Hg2SnGeAs2P2 (C2)

This crystal was modelled from Hg2SnGeAs4 (I-4) by replacing 50% of the As by P in an ordered pattern.

VASP relaxed the cell in r2SCAN, with PBE PAW potentials (P, Ge_d, As, Sn_d, Hg), a 500 eV cutoff, Gaussian smearing of 0.02 eV. A copy was also relaxed with the machine-learned potential MACE-MPA-0+D3(BJ) and BEEF-vdW (VASP).

Computing times, on virtual CPUs of a shared Intel Xeon server
Method | k-points | One run
r2SCAN (VASP) | 6×6×6 | not given
r2SCAN (GPAW) | 6×6×6 | 8 min on 8 CPUs
BEEF-vdW (VASP) | 6×6×6 | not given
SCAN (VASP) | 6×6×6 | not given
HSE06 (VASP) | 3×3×3 | not given
HSE12s (VASP) | 3×3×3 | not given
MACE-MPA-0+D3(BJ) | n/a | under 1 s on 1 CPU
One run is the wall time to compute the 8-atom cell from scratch, at fixed geometry with those k-points, plus any analysis of its bands, orbitals and charges, which differs between methods.

The formation energy's elemental references include orthorhombic P. BEEF-vdW is a GGA with nonlocal correlation for dispersion forces, fitted with surface chemistry in mind.

The crystal is monoclinic (C2). Its primitive cell in fractional coordinates:
a, b, c = 7.142, 7.142, 7.129 Å; α, β, γ = 131.1°, 130.65°, 72.15°
Ge 0.7468 0.2468 0.5
P 0.4037 0.893 0.0364
P 0.8566 0.3673 0.9636
As 0.1024 0.1286 0.4931
As 0.6354 0.6092 0.5069
Sn 0.5003 0.5003 0
Hg 0.0133 0.0133 0
Hg 0.2415 0.7415 0.5

Sn has 2 As at 2.61 and 2 P at 2.55 Å; Hg has 2 As at 2.65 to 2.66 and 2 P at 2.54 to 2.59 Å; Ge has 2 As at 2.44 and 2 P at 2.36 Å.

At 0 K, MACE-MPA-0+D3(BJ) finds a vibration that is very soft or unstable. Its r2SCAN energy of mixing from Hg2SnGeAs4 and Hg2SnGeP4 in the I-4 structure is +6 meV/atom.

Formation energy (eV/atom): r2SCAN gives −0.004, MACE-MPA-0+D3(BJ) gives 0.065, BEEF-vdW gives 0.098
Volume per atom (Å³): r2SCAN gives 25.39, MACE-MPA-0+D3(BJ) gives 25.08, BEEF-vdW gives 26.96

It has no band gap in r2SCAN.